Relaxed structures from a DFT study of interstitial Cr in HfO2 (Pca21)

They can include metastable forms and reference structures, such as a clean host or a free molecule. Learned potentials proposed many of the starting structures, and made any amorphous part.

A periodic cell (CrHf64O128, charge +3, atomic moments summing to 2.7 μB), relaxed in r2SCAN:
193
Lattice="0 10.0601 10.1175 0 10.0601 -10.1175 -10.4923 10.0601 0" pbc="T T T"
O -0.998 10.206 -8.847
O -3.813 14.881 -8.83
O -6.458 15.302 -8.85
O -7.141 17.939 -8.317
O -1.877 12.733 -8.214
Hf -5.474 13.986 -7.568
Hf -8.032 16.267 -7.606
Hf -0.183 8.686 -7.524
Hf -3.229 11.268 -7.488
Cr -0.62 11.441 -7.397
O -1.75 10.182 -6.462
O -9.754 20.363 -6.518
O -4.049 14.913 -6.307
O -6.685 15.314 -6.302
O -6.806 20.211 -6.28
O -0.665 12.789 -5.955
O -8.677 17.444 -5.908
O -0.753 7.888 -5.755
O -5.993 12.935 -5.802
O -3.326 17.266 -5.778
O -3.446 12.294 -5.731
O -5.934 17.907 -5.748
O -8.542 22.334 -5.697
Hf -7.71 13.915 -5.051
Hf -2.47 13.939 -5.051
Hf -2.52 8.878 -5.021
Hf -5.057 16.244 -5.027
Hf -10.33 16.254 -5.037
Hf -5.199 11.293 -4.944
Hf -7.603 18.837 -4.921
Hf -10.255 21.452 -4.736
O -9.002 19.999 -3.865
O -1.186 5.224 -3.78
O -3.825 9.904 -3.771
O -1.172 10.198 -3.839
O -9.07 14.91 -3.784
O -3.797 14.873 -3.778
O -6.441 15.263 -3.773
O -1.212 15.264 -3.797
O -3.79 19.926 -3.765
O -9.065 24.958 -3.777
O -6.465 10.212 -3.745
O -6.378 20.269 -3.741
O -1.765 12.807 -3.406
O -1.902 7.871 -3.257
O -7.11 12.868 -3.3
O -9.719 17.303 -3.295
O -1.894 17.933 -3.258
O -7.098 22.959 -3.263
O -4.511 12.255 -3.193
O -4.507 17.241 -3.239
O -7.099 17.9 -3.194
O -9.674 22.35 -3.067
Hf -0.167 3.842 -2.513
Hf -2.78 6.201 -2.514
Hf -5.405 8.865 -2.493
Hf -0.165 8.862 -2.525
Hf -8.016 11.218 -2.536
Hf -2.784 11.236 -2.514
Hf -5.409 13.927 -2.486
Hf -0.167 13.981 -2.476
Hf -8.034 16.226 -2.491
Hf -2.781 16.273 -2.509
Hf -5.34 18.92 -2.479
Hf -7.933 21.298 -2.473
O -1.413 5.199 -1.26
O -4.013 9.872 -1.251
O -1.391 10.247 -1.29
O -9.285 14.909 -1.255
O -4.027 14.922 -1.252
O -1.405 15.268 -1.264
O -9.249 19.921 -1.306
O -9.259 24.953 -1.25
O -6.64 10.257 -1.231
O -6.658 15.268 -1.248
O -3.996 19.926 -1.243
O -6.615 20.285 -1.239
O -0.706 7.883 -0.751
O -8.556 12.25 -0.757
O -5.964 22.953 -0.751
O -0.711 2.842 -0.711
O -3.321 7.203 -0.719
O -5.927 7.879 -0.716
O -3.309 12.245 -0.738
O -5.947 12.921 -0.704
O -0.706 12.917 -0.727
O -8.581 17.265 -0.719
O -3.321 17.289 -0.719
O -5.943 17.943 -0.688
O -0.708 17.935 -0.733
O -8.526 22.253 -0.656
O -3.333 22.282 -0.704
O -8.558 27.321 -0.716
Hf -10.244 11.205 -0.115
Hf -2.461 3.843 -0.017
Hf -5.053 6.205 0.008
Hf -7.67 8.885 0.024
Hf -2.451 8.903 0.005
Hf -5.059 11.229 0.016
Hf -7.679 13.915 0.014
Hf -2.444 13.907 0.037
Hf -10.317 16.291 -0.007
Hf -5.068 16.266 0.024
Hf -7.705 18.949 0.007
Hf -2.426 18.935 0.016
Hf -10.308 21.289 -0.009
Hf -5.103 21.276 -0.032
Hf -7.691 23.965 0.022
Hf -10.307 26.311 -0.014
O -1.236 5.203 1.244
O -8.951 9.962 1.247
O -3.815 9.866 1.283
O -1.208 10.25 1.251
O -6.391 10.264 1.316
O -9.066 14.933 1.269
O -3.829 14.908 1.273
O -6.451 15.28 1.274
O -1.197 15.279 1.268
O -9.093 19.918 1.253
O -3.867 19.914 1.285
O -6.473 20.32 1.285
O -9.075 24.959 1.269
O -4.663 22.376 1.73
O -9.753 27.305 1.74
O -4.538 7.197 1.818
O -1.912 7.876 1.791
O -4.522 12.255 1.794
O -9.78 12.355 1.753
O -7.174 12.924 1.809
O -1.917 12.926 1.827
O -9.807 17.244 1.821
O -4.549 17.264 1.817
O -7.196 17.949 1.803
O -1.905 17.927 1.792
O -9.81 22.292 1.801
O -7.202 23.014 1.839
Hf -0.114 4.079 2.508
Hf -2.817 6.233 2.539
Hf -0.181 8.895 2.53
Hf -2.802 11.242 2.545
Hf -5.407 13.916 2.538
Hf -0.164 13.915 2.541
Hf -2.812 16.244 2.54
Hf -5.492 18.907 2.55
Hf -8.07 21.306 2.534
Hf -5.422 8.878 2.555
Hf -7.985 11.254 2.582
Hf -8.024 16.284 2.553
O -1.409 5.185 3.79
O -4.096 9.9 3.817
O -1.445 10.238 3.793
O -9.284 14.938 3.815
O -4.038 14.909 3.803
O -6.655 15.272 3.801
O -1.42 15.3 3.809
O -9.335 19.948 3.792
O -6.773 20.307 3.832
O -9.285 25.022 3.805
O -4.275 20.002 3.858
O -0.716 7.879 4.34
O -5.948 12.881 4.304
O -0.707 12.932 4.346
O -8.591 17.273 4.339
O -3.369 17.305 4.301
O -6 17.917 4.326
O -8.61 22.324 4.33
O -3.324 12.239 4.356
Hf -2.451 8.89 5.071
Hf -5.055 11.257 5.114
Hf -7.657 13.936 5.09
Hf -2.443 13.915 5.072
Hf -10.311 16.305 5.1
Hf -5.075 16.27 5.07
Hf -7.725 18.94 5.08
Hf -10.331 21.305 5.067
O -1.196 10.246 6.333
O -3.813 14.914 6.334
O -6.428 15.278 6.338
O -9.078 19.935 6.318
O -4.5 12.238 6.881
O -1.897 12.918 6.875
O -9.769 17.256 6.88
O -4.512 17.283 6.85
O -7.145 17.932 6.88
O -9.766 22.289 6.886
Hf -0.166 8.875 7.582
Hf -2.764 11.237 7.604
Hf -5.391 13.924 7.606
Hf -8.006 16.266 7.615
O -9.246 19.901 8.823
O -1.378 10.249 8.873
O -4.009 14.885 8.875
O -6.63 15.27 8.864

A periodic cell (CrHf64O128, charge +5, atomic moments summing to 0.9 μB), relaxed in r2SCAN:
193
Lattice="0 10.0601 10.1175 0 10.0601 -10.1175 -10.4923 10.0601 0" pbc="T T T"
O -3.824 14.908 -8.857
O -1.042 10.135 -8.826
O -6.437 15.3 -8.843
O -1.907 12.857 -8.358
O -7.108 17.941 -8.287
Hf -2.814 11.236 -7.551
Hf -5.423 13.894 -7.586
Hf -8.031 16.231 -7.578
Hf -0.269 8.755 -7.457
O -9.378 19.996 -6.402
O -6.729 20.213 -6.374
O -1.497 10.192 -6.284
O -4.051 14.898 -6.328
O -6.683 15.27 -6.312
O -8.656 17.288 -5.858
O -3.376 12.221 -5.794
O -5.98 12.899 -5.781
O -0.769 12.887 -5.824
O -3.399 17.294 -5.845
O -5.993 17.896 -5.763
O -0.777 7.813 -5.742
O -8.705 22.335 -5.563
Hf -5.104 11.216 -5.058
Hf -2.473 13.902 -5.07
Hf -2.529 8.845 -5.02
Hf -7.699 13.883 -5.048
Hf -10.318 16.209 -5.038
Hf -5.087 16.211 -5.043
Hf -7.749 18.894 -5.042
Hf -10.454 21.294 -5
O -1.205 5.195 -3.789
O -3.875 9.843 -3.774
O -6.489 10.236 -3.761
O -1.26 10.196 -3.782
O -9.08 14.886 -3.799
O -3.858 14.865 -3.79
O -6.452 15.232 -3.791
O -1.248 15.257 -3.81
O -9.126 19.904 -3.847
O -3.877 19.911 -3.822
O -6.5 20.282 -3.834
O -9.105 24.933 -3.8
O -4.523 12.207 -3.269
O -1.877 12.858 -3.339
O -9.76 17.247 -3.274
O -4.546 17.244 -3.27
O -7.166 17.925 -3.282
O -1.95 17.94 -3.259
O -7.151 22.961 -3.276
O -1.916 7.866 -3.226
O -7.152 12.883 -3.226
O -9.835 22.223 -3.166
Hf -8.101 11.175 -2.658
Hf -2.756 11.2 -2.587
Hf -5.377 13.877 -2.559
Hf -8.03 16.261 -2.552
Hf -8.035 21.269 -2.568
Hf -0.181 3.829 -2.524
Hf -2.791 6.198 -2.503
Hf -5.418 8.869 -2.5
Hf -0.151 8.868 -2.544
Hf -0.168 13.901 -2.543
Hf -2.815 16.264 -2.544
Hf -5.41 18.945 -2.543
O -1.397 5.184 -1.272
O -1.372 10.261 -1.261
O -9.256 14.868 -1.275
O -4.042 14.893 -1.26
O -6.606 15.237 -1.291
O -1.383 15.322 -1.298
O -9.238 19.897 -1.294
O -4.038 19.907 -1.274
O -6.64 20.298 -1.299
O -9.264 24.937 -1.282
O -3.986 9.854 -1.209
O -6.881 10.193 -1.227
O -3.171 12.39 -0.896
O -0.651 7.837 -0.77
O -5.947 17.922 -0.756
O -8.509 22.281 -0.757
O -8.606 27.278 -0.818
O -0.642 2.835 -0.721
O -3.314 7.189 -0.731
O -5.969 7.868 -0.732
O -8.464 12.252 -0.723
O -0.651 12.982 -0.733
O -8.54 17.201 -0.724
O -3.325 17.25 -0.722
O -0.724 17.933 -0.75
O -3.328 22.294 -0.749
O -5.939 22.985 -0.698
O -5.913 12.683 -0.594
Hf -10.241 21.362 -0.098
Hf -2.45 3.832 -0.001
Hf -5.046 6.173 -0.006
Hf -2.311 8.793 -0.011
Hf -2.374 14.036 -0.021
Hf -7.716 14.114 -0.044
Hf -10.316 16.23 -0.006
Hf -5.037 16.288 0.002
Hf -7.671 18.926 -0.04
Hf -2.438 18.935 0.001
Hf -5.06 21.285 -0.007
Hf -7.687 23.977 0.001
Hf -10.318 26.322 -0.049
Hf -7.708 8.638 0.052
Hf -10.348 11.223 0.05
Hf -4.424 11.318 0.173
Cr -7.117 11.392 0.214
O -5.957 10.207 1.104
O -8.498 10.298 1.073
O -0.805 10.087 1.233
O -6.443 20.291 1.248
O -1.2 5.187 1.25
O -3.136 10.194 1.28
O -9.045 14.88 1.264
O -3.8 14.913 1.272
O -6.455 15.2 1.255
O -1.168 15.322 1.267
O -9.017 19.904 1.265
O -3.781 19.944 1.268
O -9.072 25.019 1.258
O -7.148 12.673 1.574
O -9.658 27.524 1.635
O -4.468 7.291 1.726
O -1.838 12.921 1.683
O -9.729 22.319 1.736
O -1.846 7.83 1.786
O -9.761 17.192 1.79
O -4.545 17.25 1.812
O -7.153 17.916 1.78
O -1.934 17.903 1.826
O -4.542 22.286 1.805
O -7.161 22.991 1.815
O -9.785 12.252 1.882
O -4.382 12.324 1.949
Hf -0.207 3.858 2.54
Hf -2.788 6.192 2.521
Hf -0.144 13.907 2.484
Hf -5.422 18.944 2.524
Hf -8.034 21.303 2.527
Hf -0.097 8.747 2.623
Hf -5.371 13.962 2.557
Hf -2.801 16.249 2.558
Hf -8.031 16.272 2.552
Hf -5.392 8.79 2.665
Hf -2.603 11.483 2.85
Hf -8.126 11.384 2.891
O -1.435 5.202 3.783
O -4.061 9.955 3.756
O -1.399 10.14 3.8
O -9.277 14.871 3.791
O -4.059 14.872 3.815
O -1.408 15.226 3.8
O -6.642 15.257 3.791
O -9.276 19.923 3.792
O -4.079 19.906 3.809
O -6.676 20.297 3.8
O -9.296 24.941 3.787
O -0.899 12.725 4.134
O -6.158 12.771 4.13
O -8.611 17.26 4.305
O -5.978 17.923 4.316
O -8.637 22.295 4.333
O -0.745 7.818 4.375
O -3.356 17.22 4.351
O -3.436 12.303 4.506
Hf -7.692 18.915 5.049
Hf -10.343 21.242 5.035
Hf -2.482 8.845 5.074
Hf -5.131 11.219 5.076
Hf -7.692 13.967 5.107
Hf -2.459 13.969 5.132
Hf -10.343 16.22 5.079
Hf -5.091 16.281 5.085
O -1.241 10.245 6.324
O -3.846 14.913 6.34
O -6.464 15.253 6.319
O -9.12 19.881 6.285
O -9.791 22.287 6.822
O -4.584 12.204 6.882
O -1.905 12.907 6.868
O -9.797 17.24 6.856
O -4.545 17.279 6.875
O -7.147 17.924 6.85
Hf -0.202 8.87 7.592
Hf -2.813 11.209 7.581
Hf -5.416 13.89 7.628
Hf -8.044 16.231 7.553
O -9.395 19.985 8.839
O -1.462 10.256 8.879
O -4.024 14.891 8.857
O -6.653 15.278 8.85

A periodic cell (CrHf32O64, charge +3, atomic moments summing to 2.7 μB), relaxed in r2SCAN:
97
Lattice="10.4923 0 0 5.2462 -10.0601 0 5.2462 0 -10.1175" pbc="T T T"
Hf 10.682 -8.873 -10.072
Hf 10.667 -3.819 -10.115
Hf 8.033 -1.355 -10.105
Hf 13.428 -1.223 -10.067
Hf 16.458 -8.848 -9.974
Cr 13.831 -8.686 -9.926
O 14.983 -9.962 -9.004
O 12.486 -9.781 -9.043
O 14.992 -0.102 -8.888
O 17.666 -10.002 -8.811
O 11.883 -5.181 -8.825
O 17.155 -5.189 -8.837
O 14.511 -4.872 -8.849
O 9.28 -4.796 -8.833
O 13.797 -7.323 -8.499
O 8.616 -7.232 -8.418
O 6.033 -2.767 -8.438
O 11.227 -2.78 -8.358
O 13.851 -2.268 -8.273
O 8.571 -2.168 -8.304
O 11.188 -7.836 -8.239
O 16.559 -7.792 -8.21
Hf 10.264 -6.194 -7.577
Hf 15.551 -6.178 -7.58
Hf 7.681 -3.862 -7.573
Hf 12.888 -3.855 -7.533
Hf 10.308 -1.219 -7.516
Hf 5.044 -1.359 -7.416
Hf 12.883 -8.68 -7.253
Hf 18.289 -8.697 -7.314
O 14.237 -9.945 -6.354
O 6.38 -0.123 -6.384
O 9.007 -9.986 -6.278
O 6.391 -5.236 -6.301
O 11.629 -5.236 -6.292
O 9.009 -4.871 -6.288
O 14.284 -4.873 -6.313
O 11.62 -0.136 -6.331
O 14.761 -7.362 -5.998
O 9.544 -7.364 -5.924
O 7.016 -2.813 -5.862
O 12.305 -2.864 -5.794
O 9.692 -2.232 -5.795
O 4.422 -2.262 -5.682
O 12.197 -7.804 -5.603
O 17.494 -7.837 -5.639
Hf 15.789 -8.903 -5.069
Hf 7.971 -1.219 -5.061
Hf 10.532 -8.928 -5.009
Hf 7.996 -6.178 -4.979
Hf 13.238 -6.155 -4.996
Hf 5.376 -3.898 -4.994
Hf 10.588 -3.881 -5.016
Hf 13.187 -1.236 -5.01
O 9.179 -9.896 -3.765
O 14.443 -9.893 -3.816
O 11.838 -5.257 -3.763
O 6.62 -5.206 -3.759
O 9.254 -4.895 -3.764
O 14.472 -4.862 -3.785
O 6.569 -0.233 -3.83
O 11.793 -0.223 -3.824
O 5.881 -7.904 -3.252
O 8.563 -7.247 -3.251
O 13.83 -7.236 -3.307
O 11.172 -2.86 -3.273
O 8.543 -2.198 -3.303
O 11.134 -7.957 -3.211
O 5.924 -2.854 -3.224
O 3.285 -2.185 -3.217
Hf 7.597 -8.935 -2.635
Hf 12.942 -8.932 -2.59
Hf 10.313 -6.278 -2.495
Hf 5.045 -6.225 -2.495
Hf 12.896 -3.875 -2.541
Hf 7.68 -3.824 -2.504
Hf 5.043 -1.174 -2.504
Hf 10.285 -1.171 -2.525
O 8.889 -9.911 -1.272
O 14.307 -9.859 -1.251
O 6.445 -5.192 -1.254
O 9.089 -4.881 -1.273
O 3.832 -4.813 -1.274
O 1.133 -0.177 -1.264
O 11.674 -5.258 -1.247
O 6.494 -0.222 -1.248
O 12.548 -7.772 -0.871
O 7.21 -7.797 -0.782
O 12.376 -2.921 -0.765
O 9.781 -2.251 -0.805
O 4.606 -7.16 -0.701
O 7.187 -2.872 -0.693
O 4.52 -2.181 -0.743
O 9.802 -7.373 -0.619
Hf 13.334 -6.125 -0.006
Hf 7.97 -6.003 -0.01
Hf 10.661 -3.889 -0.015

A periodic cell (CrHf32O64, charge +6), relaxed in HSE06:
97
Lattice="10.4923 0 0 5.2462 -10.0601 0 5.2462 0 -10.1175" pbc="T T T"
Hf 13.345 -6.203 -10.084
Hf 10.671 -3.826 -10.07
Hf 13.319 -1.22 -10.085
O 14.542 -4.784 -8.868
O 14.577 -9.881 -8.825
O 17.23 -5.305 -8.819
O 11.948 -5.188 -8.825
O 9.313 -5.016 -8.835
O 6.763 -0.207 -8.836
O 11.931 -0.189 -8.821
O 20.089 -9.913 -8.739
O 16.287 -7.707 -8.517
O 8.632 -2.342 -8.488
O 6.063 -2.994 -8.44
O 11.068 -7.892 -8.316
O 13.75 -7.14 -8.29
O 11.214 -2.849 -8.312
O 13.961 -2.119 -8.291
O 8.575 -7.679 -8.213
Hf 15.512 -6.069 -7.588
Hf 10.515 -6.031 -7.56
Hf 7.749 -3.934 -7.605
Hf 12.969 -3.765 -7.597
Hf 12.94 -8.863 -7.541
Hf 5.289 -1.496 -7.5
Hf 10.116 -1.29 -7.504
Cr 9.587 -8.812 -7.421
Hf 17.351 -8.844 -7.367
O 10.99 -9.668 -6.58
O 8.581 -9.796 -6.499
O 8.482 -0.183 -6.367
O 6.464 -5.133 -6.283
O 11.766 -5.146 -6.28
O 9.118 -4.986 -6.318
O 14.339 -4.766 -6.293
O 16.294 -10.017 -6.206
O 9.753 -7.476 -6.121
O 6.907 -2.594 -6.111
O 14.979 -7.259 -5.938
O 12.314 -2.719 -5.901
O 9.61 -2.384 -5.805
O 4.467 -2.108 -5.753
O 12.357 -7.791 -5.743
O 7.02 -7.77 -5.649
Hf 8.02 -6.155 -5.009
Hf 13.369 -6.195 -5.049
Hf 10.718 -3.851 -5
Hf 5.415 -3.825 -5.034
Hf 8.003 -1.408 -4.839
Hf 13.232 -1.311 -4.844
Hf 10.719 -8.618 -4.663
Hf 15.767 -8.633 -4.652
O 9.363 -9.966 -3.862
O 6.722 -0.064 -3.871
O 6.718 -5.177 -3.76
O 11.979 -5.216 -3.767
O 9.321 -4.875 -3.775
O 14.608 -4.877 -3.75
O 11.986 -0.056 -3.785
O 14.584 -10.018 -3.714
O 9 -7.411 -3.59
O 14.182 -7.424 -3.459
O 6.252 -2.7 -3.468
O 11.427 -2.752 -3.39
O 3.511 -2.279 -3.272
O 8.784 -2.3 -3.162
O 6.224 -7.752 -3.079
O 11.512 -7.761 -3.065
Hf 5.198 -1.199 -2.551
Hf 7.879 -8.884 -2.535
Hf 10.397 -6.152 -2.475
Hf 13.039 -3.897 -2.495
Hf 10.45 -1.236 -2.455
Hf 13.118 -8.939 -2.45
Hf 5.156 -6.148 -2.424
Hf 7.779 -3.887 -2.449
O 9.218 -9.903 -1.306
O 9.177 -4.865 -1.26
O 1.381 -0.201 -1.301
O 6.595 -0.242 -1.308
O 14.468 -9.896 -1.155
O 11.814 -5.266 -1.244
O 6.523 -5.193 -1.212
O 3.883 -4.88 -1.226
O 9.767 -7.262 -0.839
O 1.928 -2.84 -0.82
O 4.601 -2.212 -0.828
O 12.494 -7.96 -0.672
O 7.26 -7.903 -0.691
O 4.56 -7.246 -0.723
O 7.199 -2.861 -0.696
O 9.835 -2.196 -0.697
Hf 5.585 -8.912 -0.121
Hf 10.687 -8.94 -0.085
Hf 13.289 -6.244 -0.029
Hf 10.732 -3.883 -0.047
Hf 2.868 -1.189 -0.028

A periodic cell (CrHf32O64, charge +5, net moment 1 μB), relaxed in HSE06:
97
Lattice="10.4923 0 0 5.2462 -10.0601 0 5.2462 0 -10.1175" pbc="T T T"
Hf 10.677 -8.865 -10.06
Hf 18.584 -6.082 -10.108
Hf 13.115 -5.998 -10.071
Hf 10.64 -3.775 -10.108
Hf 7.904 -1.423 -10.077
Cr 13.987 -8.73 -9.966
Hf 13.482 -1.269 -10.031
Hf 16.695 -8.864 -9.879
O 12.598 -9.664 -9.105
O 15 -9.814 -9.026
O 15.107 -0.175 -8.895
O 17.143 -5.153 -8.811
O 11.845 -5.141 -8.789
O 14.492 -4.928 -8.837
O 9.265 -4.769 -8.811
O 17.78 -10.014 -8.725
O 13.864 -7.392 -8.59
O 6.146 -2.653 -8.573
O 8.629 -7.251 -8.45
O 11.263 -2.722 -8.387
O 11.231 -7.795 -8.253
O 13.947 -2.334 -8.294
O 8.61 -2.105 -8.296
O 16.596 -7.768 -8.164
Hf 10.242 -6.19 -7.566
Hf 7.686 -3.826 -7.564
Hf 15.566 -6.158 -7.543
Hf 12.886 -3.835 -7.508
Hf 5.103 -1.396 -7.369
Hf 10.334 -1.245 -7.435
Hf 12.904 -8.615 -7.213
Hf 18.327 -8.627 -7.185
O 14.238 -9.946 -6.365
O 6.4 -0.071 -6.394
O 9.027 -10.008 -6.254
O 6.389 -5.188 -6.278
O 11.616 -5.213 -6.279
O 8.995 -4.866 -6.269
O 14.279 -4.874 -6.296
O 11.618 -0.073 -6.307
O 14.647 -7.395 -6.07
O 9.437 -7.412 -5.973
O 6.9 -2.719 -5.956
O 12.228 -2.795 -5.848
O 9.634 -2.244 -5.817
O 4.358 -2.285 -5.675
O 12.115 -7.757 -5.607
O 17.412 -7.773 -5.583
Hf 7.932 -1.195 -5.069
Hf 10.509 -8.933 -4.992
Hf 15.743 -8.885 -5.047
Hf 13.211 -6.145 -4.991
Hf 5.346 -3.881 -4.963
Hf 10.566 -3.873 -5.016
Hf 13.167 -1.228 -4.987
Hf 7.963 -6.144 -4.942
O 14.4 -9.897 -3.815
O 11.8 -5.253 -3.76
O 14.438 -4.858 -3.776
O 6.532 -0.23 -3.824
O 11.748 -0.206 -3.819
O 9.149 -9.887 -3.719
O 6.596 -5.188 -3.727
O 9.236 -4.877 -3.747
O 13.833 -7.249 -3.34
O 11.177 -2.842 -3.313
O 8.525 -2.21 -3.345
O 11.119 -7.954 -3.204
O 5.861 -7.906 -3.203
O 8.558 -7.238 -3.235
O 5.918 -2.848 -3.204
O 3.28 -2.178 -3.21
Hf 7.56 -8.929 -2.636
Hf 12.926 -8.934 -2.593
Hf 12.881 -3.869 -2.557
Hf 5.022 -6.208 -2.484
Hf 10.323 -6.241 -2.545
Hf 7.686 -3.815 -2.47
Hf 5.035 -1.18 -2.478
Hf 10.259 -1.175 -2.536
O 3.82 -4.79 -1.266
O 8.834 -9.915 -1.212
O 14.29 -9.864 -1.227
O 11.64 -5.282 -1.229
O 6.415 -5.187 -1.223
O 9.061 -4.992 -1.244
O 1.111 -0.196 -1.246
O 6.479 -0.211 -1.215
O 12.537 -7.717 -0.902
O 9.737 -2.319 -0.872
O 12.324 -2.959 -0.817
O 7.287 -7.861 -0.725
O 4.607 -7.143 -0.691
O 7.167 -2.868 -0.686
O 4.444 -2.143 -0.71
O 9.785 -7.605 -0.624
Hf 10.63 -3.915 -0.008

A periodic cell (CrHf32O64, charge +4, net moment 2 μB), relaxed in HSE06:
97
Lattice="10.4923 0 0 5.2462 -10.0601 0 5.2462 0 -10.1175" pbc="T T T"
Hf 18.535 -6.278 -10.09
Hf 13.321 -6.219 -10.09
Hf 10.675 -3.828 -10.099
Hf 8.082 -1.177 -10.115
Hf 13.309 -1.185 -10.085
O 9.262 -4.889 -8.857
O 14.513 -4.796 -8.862
O 14.548 -9.86 -8.831
O 19.987 -9.873 -8.806
O 17.177 -5.268 -8.829
O 11.904 -5.205 -8.843
O 6.742 -0.18 -8.844
O 11.86 -0.219 -8.835
O 16.287 -7.748 -8.486
O 5.999 -2.938 -8.374
O 8.588 -2.26 -8.402
O 11.098 -7.851 -8.327
O 13.735 -7.15 -8.289
O 11.179 -2.875 -8.291
O 13.856 -2.144 -8.304
O 8.575 -7.413 -8.178
Hf 15.506 -6.103 -7.592
Hf 10.401 -5.98 -7.604
Hf 7.703 -3.893 -7.601
Hf 12.941 -3.807 -7.59
Hf 5.136 -1.375 -7.581
Hf 12.942 -8.874 -7.53
Hf 17.576 -8.828 -7.453
Hf 10.178 -1.235 -7.531
Cr 9.761 -8.687 -7.374
O 8.651 -9.856 -6.491
O 11.099 -9.751 -6.524
O 16.457 -10.024 -6.261
O 6.447 -5.171 -6.299
O 11.726 -5.176 -6.295
O 9.099 -4.908 -6.315
O 14.326 -4.784 -6.298
O 8.632 -0.093 -6.337
O 9.803 -7.401 -6.041
O 7.042 -2.723 -5.95
O 14.98 -7.244 -5.911
O 12.367 -2.768 -5.836
O 9.731 -2.29 -5.756
O 4.531 -2.131 -5.784
O 7.025 -7.784 -5.682
O 12.401 -7.83 -5.706
Hf 8.025 -6.172 -5.04
Hf 13.349 -6.199 -5.046
Hf 10.716 -3.857 -4.997
Hf 5.418 -3.841 -5.042
Hf 13.286 -1.211 -4.988
Hf 8.066 -1.364 -4.878
Hf 15.794 -8.698 -4.765
Hf 10.733 -8.676 -4.681
O 6.73 -0.114 -3.852
O 9.363 -9.953 -3.829
O 6.713 -5.225 -3.772
O 11.972 -5.238 -3.764
O 9.306 -4.877 -3.781
O 14.594 -4.874 -3.755
O 11.985 -0.126 -3.793
O 14.598 -9.997 -3.723
O 8.909 -7.393 -3.533
O 14.1 -7.388 -3.416
O 6.122 -2.798 -3.353
O 11.309 -2.865 -3.271
O 3.426 -2.239 -3.299
O 8.705 -2.266 -3.152
O 6.145 -7.819 -3.117
O 11.445 -7.796 -3.055
Hf 7.831 -8.902 -2.54
Hf 13.092 -8.935 -2.464
Hf 10.377 -6.15 -2.472
Hf 7.746 -3.895 -2.462
Hf 13.026 -3.883 -2.491
Hf 5.146 -1.22 -2.537
Hf 10.43 -1.245 -2.467
Hf 5.124 -6.177 -2.446
O 9.172 -9.901 -1.289
O 9.152 -4.859 -1.256
O 1.337 -0.22 -1.295
O 6.555 -0.243 -1.301
O 14.439 -9.902 -1.203
O 11.787 -5.27 -1.234
O 6.508 -5.208 -1.228
O 3.87 -4.898 -1.23
O 9.76 -7.245 -0.808
O 1.937 -2.86 -0.758
O 4.566 -2.207 -0.795
O 12.48 -7.972 -0.665
O 7.23 -7.906 -0.713
O 4.552 -7.249 -0.718
O 7.191 -2.86 -0.69
O 9.829 -2.181 -0.671
Hf 5.526 -8.942 -0.111
Hf 10.659 -8.938 -0.076
Hf 10.718 -3.884 -0.023

A periodic cell (CrHf32O64, charge +3, net moment 3 μB), relaxed in HSE06:
97
Lattice="10.4923 0 0 5.2462 -10.0601 0 5.2462 0 -10.1175" pbc="T T T"
Hf 18.542 -6.282 -10.078
Hf 13.316 -6.224 -10.085
Hf 10.678 -3.824 -10.094
Hf 8.076 -1.171 -10.114
Hf 13.318 -1.173 -10.092
O 19.96 -9.904 -8.853
O 9.266 -4.881 -8.857
O 14.522 -4.808 -8.861
O 6.729 -0.178 -8.851
O 14.539 -9.857 -8.838
O 17.173 -5.26 -8.833
O 11.913 -5.191 -8.843
O 11.856 -0.227 -8.836
O 16.307 -7.773 -8.462
O 11.152 -7.797 -8.371
O 5.985 -2.925 -8.353
O 8.58 -2.251 -8.393
O 13.756 -7.154 -8.287
O 11.171 -2.876 -8.281
O 13.841 -2.174 -8.328
O 8.568 -7.38 -8.2
Hf 15.521 -6.121 -7.595
Hf 10.395 -6.001 -7.599
Hf 7.701 -3.89 -7.602
Hf 12.942 -3.818 -7.587
Hf 5.087 -1.352 -7.578
Hf 12.927 -8.871 -7.542
Hf 10.181 -1.224 -7.538
Hf 17.644 -8.851 -7.45
Cr 9.79 -8.684 -7.399
O 8.639 -9.947 -6.476
O 11.126 -9.777 -6.516
O 8.632 -0.094 -6.353
O 16.451 -10.012 -6.277
O 6.461 -5.192 -6.305
O 11.733 -5.184 -6.294
O 9.104 -4.871 -6.315
O 14.334 -4.793 -6.302
O 9.814 -7.326 -5.979
O 14.991 -7.231 -5.892
O 7.075 -2.765 -5.913
O 12.376 -2.782 -5.829
O 4.544 -2.16 -5.774
O 7.045 -7.798 -5.682
O 12.419 -7.84 -5.706
O 9.754 -2.264 -5.743
Hf 8.057 -6.184 -5.053
Hf 13.344 -6.195 -5.047
Hf 5.432 -3.862 -5.043
Hf 10.716 -3.856 -5.004
Hf 13.294 -1.213 -4.994
Hf 8.066 -1.356 -4.888
Hf 15.805 -8.703 -4.787
Hf 10.72 -8.682 -4.722
O 9.36 -9.943 -3.822
O 6.717 -5.237 -3.772
O 11.97 -5.237 -3.762
O 9.313 -4.873 -3.781
O 14.59 -4.87 -3.756
O 6.725 -0.125 -3.849
O 11.976 -0.138 -3.799
O 14.589 -9.986 -3.745
O 8.857 -7.365 -3.474
O 14.069 -7.366 -3.398
O 11.302 -2.868 -3.265
O 6.103 -2.813 -3.336
O 3.423 -2.23 -3.272
O 8.694 -2.26 -3.156
O 6.114 -7.839 -3.115
O 11.414 -7.806 -3.074
Hf 7.818 -8.904 -2.541
Hf 13.077 -8.929 -2.478
Hf 5.122 -6.178 -2.452
Hf 10.373 -6.153 -2.468
Hf 7.74 -3.897 -2.466
Hf 13.02 -3.88 -2.486
Hf 5.144 -1.218 -2.534
Hf 10.423 -1.235 -2.482
O 9.169 -9.894 -1.287
O 9.142 -4.86 -1.253
O 1.329 -0.224 -1.294
O 6.551 -0.236 -1.298
O 14.435 -9.896 -1.233
O 11.778 -5.261 -1.231
O 6.503 -5.21 -1.227
O 3.868 -4.894 -1.23
O 9.776 -7.234 -0.78
O 4.569 -2.195 -0.776
O 12.475 -7.965 -0.677
O 7.237 -7.907 -0.725
O 4.552 -7.244 -0.723
O 1.94 -2.862 -0.743
O 7.19 -2.857 -0.695
O 9.83 -2.18 -0.686
Hf 5.519 -8.935 -0.106
Hf 10.663 -8.933 -0.063
Hf 10.711 -3.876 -0.013
